Computed properties of Sr2MnRePb4 (I-4m2)

Sr2MnRePb4 was modelled from Sr2MnReBi4 (I-4m2; itself made from SrMnBi2 by substitution) by replacing Bi by Pb.

How was it computed?
PBE: plane-wave DFT (VASP), gave the structure
PET-OMat-S: machine-learned potential, relaxed for itself
r2SCAN+rVV10: meta-GGA DFT (VASP), at the PBE geometry

Computing times, on virtual CPUs of a shared server
Method | k-points | One run
PBE (VASP) | 8×8×8 | 4.1 min on 16 CPUs
r2SCAN+rVV10 (VASP) | 8×8×8 | 14 min on 8 CPUs
PET-OMat-S | n/a | under 1 s on 1 CPU
One run is the wall time to compute the 8-atom cell from scratch, at fixed geometry with those k-points, plus any analysis of its bands, orbitals and charges, which differs between methods.

A machine-learned potential finds that this structure, once disturbed, distorts and gains at least 108 meV per atom. The density of states is a broadened average over interpolated bands, and can be 20% or more from the value at the Fermi level itself. The formation energy's elemental references include antiferromagnetic fcc Mn. The spins were started parallel, and another order may lie lower.

Where are the atoms?
data_Sr2MnRePb4
_symmetry_space_group_name_H-M 'I-4m2'
_symmetry_Int_Tables_number 119
_cell_length_a 4.466
_cell_length_b 4.466
_cell_length_c 23.553
_cell_angle_alpha 90
_cell_angle_beta 90
_cell_angle_gamma 90
loop_
_atom_site_label
_atom_site_fract_x
_atom_site_fract_y
_atom_site_fract_z
Mn1 0.5 0 0.25
Sr1 0 0 0.1273
Re1 0 0.5 0.25
Pb1 0.5 0 0.0121
Pb2 0 0 0.3208

What does the calculation predict?
Property | PBE | PET-OMat-S | r2SCAN+rVV10
Formation energy (eV/atom) | 0.157 | 0.150 | n/a
Spin moment per atom (μB) | 0.45 | n/a | 0.53
Volume per atom (Å³) | 29.36 | 29.68 | n/a
Density of states at E_F (states/eV per atom) | 0.81 | n/a | 0.67

It has no band gap in PBE, and the states at the Fermi level are mainly Re d and Pb p. Local-orbital LDA in the program SIESTA disagrees on the volume per atom, giving 26.80 Å³.

What is known of its stability?
At 0 K, PET-OMat-S finds it unstable, with imaginary vibration at the zone centre (down to 55i cm⁻¹). In PBE it is unstable against its elements.